Relaxed structures: InAlO3

Biaxial strain was applied to InAlO3 in the (11-20) plane. Positive strain is tensile. Indices refer to the conventional cell of the ordered crystal (R3c). The atoms and the rest of the lattice relaxed, so that the only stress is the imposed one.

InAlO3 (R3c), -0.5% biaxial strain in the (11-20) plane, relaxed in PBEsol (VASP):
{"group": "Cc", "cell": {"a": 8.876, "b": 5.167, "c": 5.322, "beta": 123.77}, "sites": [["Al", "4a", 0.1004, 0.25, 0.0521], ["In", "4a", 0.3793, 0.2492, 0.8871], ["O", "4a", 0.0353, 0.0439, 0.2701], ["O", "4a", 0.1395, 0.4397, 0.7699], ["O", "4a", 0.3454, 0.1456, 0.2707]]}

InAlO3 (R3c), +0.5% biaxial strain in the (11-20) plane, relaxed in PBEsol (VASP):
{"group": "Cc", "cell": {"a": 8.965, "b": 5.133, "c": 5.376, "beta": 123.77}, "sites": [["Al", "4a", 0.101, 0.25, 0.0521], ["In", "4a", 0.3801, 0.2508, 0.8911], ["O", "4a", 0.0344, 0.0447, 0.2691], ["O", "4a", 0.1395, 0.4394, 0.7692], ["O", "4a", 0.3451, 0.145, 0.2685]]}

InAlO3 (R3c), +1% biaxial strain in the (11-20) plane, relaxed in PBEsol (VASP):
{"group": "Cc", "cell": {"a": 9.01, "b": 5.117, "c": 5.403, "beta": 123.77}, "sites": [["Al", "4a", 0.1013, 0.2499, 0.0521], ["In", "4a", 0.3804, 0.2516, 0.893], ["O", "4a", 0.034, 0.045, 0.2687], ["O", "4a", 0.1395, 0.4393, 0.7688], ["O", "4a", 0.3449, 0.1447, 0.2674]]}

InAlO3 (R3c), +1% biaxial strain in the (11-20) plane, other dimensions held, relaxed in PBEsol (VASP):
{"group": "Cc", "cell": {"a": 9.01, "b": 5.15, "c": 5.403, "beta": 123.77}, "sites": [["Al", "4a", 0.1012, 0.2499, 0.0525], ["In", "4a", 0.3807, 0.2509, 0.8933], ["O", "4a", 0.0336, 0.0449, 0.2683], ["O", "4a", 0.1396, 0.4389, 0.7684], ["O", "4a", 0.3449, 0.1442, 0.2675]]}
